Relaxed structures: TiTaRu2

One point defect at a time was put into TiTaRu2: Ru vacancy (8-fold site); Ta vacancy (next to 8 Ru, 4 Ta and 2 Ti). The perfect cell has 24 atoms. Its lattice was held, and the atoms relaxed.

TiTaRu2 (Cmmm), relaxed in r2SCAN:
{"group": "Cmmm", "cell": {"a": 6.25, "b": 18.629, "c": 3.102}, "sites": [["Ru", "4f", 0.25, 0.25, 0.5], ["Ru", "8q", 0.2429, 0.0834, 0.5], ["Ta", "2b", 0, 0.5, 0], ["Ta", "4i", 0, 0.3345, 0], ["Ti", "2a", 0, 0, 0], ["Ti", "4i", 0, 0.1674, 0]]}

TiTaRu2 (Cmmm), relaxed in PBEsol:
{"group": "Cmmm", "cell": {"a": 6.326, "b": 18.348, "c": 3.058}, "sites": [["Ru", "4f", 0.25, 0.25, 0.5], ["Ru", "8q", 0.2368, 0.0834, 0.5], ["Ta", "2b", 0, 0.5, 0], ["Ta", "4i", 0, 0.3365, 0], ["Ti", "2a", 0, 0, 0], ["Ti", "4i", 0, 0.1685, 0]]}

TiTaRu2 (Cmmm), relaxed in r2SCAN+SOC:
{"group": "Cmmm", "cell": {"a": 6.247, "b": 18.632, "c": 3.104}, "sites": [["Ru", "4f", 0.25, 0.25, 0.5], ["Ru", "8q", 0.2432, 0.0834, 0.5], ["Ta", "2b", 0, 0.5, 0], ["Ta", "4i", 0, 0.3344, 0], ["Ti", "2a", 0, 0, 0], ["Ti", "4i", 0, 0.1674, 0]]}

A neutral Ru vacancy (8-fold site) in TiTaRu2 (Cmmm), 24-atom cell, relaxed in r2SCAN:
{"group": "P2/m", "cell": {"a": 6.25, "b": 6.205, "c": 9.825, "beta": 108.55}, "sites": [["Ru", "1c", 0, 0, 0.5], ["Ru", "1f", 0, 0.5, 0.5], ["Ru", "1g", 0.5, 0, 0.5], ["Ru", "2m", 0.1637, 0, 0.8291], ["Ru", "2m", 0.3272, 0, 0.1656], ["Ru", "2n", 0.1627, 0.5, 0.8328], ["Ru", "2n", 0.3284, 0.5, 0.1644], ["Ta", "2j", 0.5, 0.2489, 0], ["Ta", "4o", 0.3384, 0.2568, 0.6616], ["Ti", "2i", 0, 0.2488, 0], ["Ti", "4o", 0.1728, 0.2556, 0.3373]]}

A neutral Ru vacancy (8-fold site) in TiTaRu2 (Cmmm), 24-atom cell, relaxed in PBEsol:
{"group": "P2/m", "cell": {"a": 6.326, "b": 6.116, "c": 9.704, "beta": 109.02}, "sites": [["Ru", "1f", 0, 0.5, 0.5], ["Ru", "1g", 0.5, 0, 0.5], ["Ru", "1h", 0.5, 0.5, 0.5], ["Ru", "2m", 0.1607, 0, 0.8354], ["Ru", "2m", 0.327, 0, 0.1679], ["Ru", "2n", 0.1589, 0.5, 0.8348], ["Ru", "2n", 0.3316, 0.5, 0.1718], ["Ta", "2j", 0.5, 0.2509, 0], ["Ta", "4o", 0.3244, 0.2436, 0.6631], ["Ti", "2i", 0, 0.2514, 0], ["Ti", "4o", 0.1638, 0.2444, 0.3375]]}

A neutral Ru vacancy (8-fold site) in TiTaRu2 (Cmmm), 24-atom cell, relaxed in r2SCAN+SOC:
{"group": "P2/m", "cell": {"a": 6.247, "b": 6.207, "c": 9.826, "beta": 108.53}, "sites": [["Ru", "1c", 0, 0, 0.5], ["Ru", "1f", 0, 0.5, 0.5], ["Ru", "1g", 0.5, 0, 0.5], ["Ru", "2m", 0.1638, 0, 0.8291], ["Ru", "2m", 0.3274, 0, 0.1656], ["Ru", "2n", 0.1628, 0.5, 0.8328], ["Ru", "2n", 0.3285, 0.5, 0.1644], ["Ta", "2j", 0.5, 0.2489, 0], ["Ta", "4o", 0.3384, 0.2568, 0.6616], ["Ti", "2i", 0, 0.2488, 0], ["Ti", "4o", 0.1729, 0.2556, 0.3374]]}

A neutral Ta vacancy (next to 8 Ru, 4 Ta and 2 Ti) in TiTaRu2 (Cmmm), 24-atom cell, relaxed in r2SCAN:
{"group": "Cmmm", "cell": {"a": 6.25, "b": 18.629, "c": 6.205}, "sites": [["Ru", "8m", 0.25, 0.25, 0.2479], ["Ru", "16r", 0.2464, 0.0829, 0.2504], ["Ta", "2c", 0, 0.5, 0.5], ["Ta", "4i", 0, 0.3391, 0], ["Ta", "4j", 0, 0.3342, 0.5], ["Ti", "2a", 0, 0, 0], ["Ti", "2d", 0, 0, 0.5], ["Ti", "4i", 0, 0.1658, 0], ["Ti", "4j", 0, 0.1636, 0.5]]}

A neutral Ta vacancy (next to 8 Ru, 4 Ta and 2 Ti) in TiTaRu2 (Cmmm), 24-atom cell, relaxed in PBEsol:
{"group": "Cmmm", "cell": {"a": 6.326, "b": 18.348, "c": 6.116}, "sites": [["Ru", "8m", 0.25, 0.25, 0.2476], ["Ru", "16r", 0.2451, 0.0825, 0.2492], ["Ta", "2c", 0, 0.5, 0.5], ["Ta", "4i", 0, 0.3394, 0], ["Ta", "4j", 0, 0.3344, 0.5], ["Ti", "2a", 0, 0, 0], ["Ti", "2d", 0, 0, 0.5], ["Ti", "4i", 0, 0.1659, 0], ["Ti", "4j", 0, 0.1639, 0.5]]}

A neutral Ta vacancy (next to 8 Ru, 4 Ta and 2 Ti) in TiTaRu2 (Cmmm), 24-atom cell, relaxed in r2SCAN+SOC:
{"group": "Cmmm", "cell": {"a": 6.247, "b": 18.632, "c": 6.207}, "sites": [["Ru", "8m", 0.25, 0.25, 0.2479], ["Ru", "16r", 0.2465, 0.083, 0.2505], ["Ta", "2c", 0, 0.5, 0.5], ["Ta", "4i", 0, 0.339, 0], ["Ta", "4j", 0, 0.3342, 0.5], ["Ti", "2a", 0, 0, 0], ["Ti", "2d", 0, 0, 0.5], ["Ti", "4i", 0, 0.1658, 0], ["Ti", "4j", 0, 0.1636, 0.5]]}
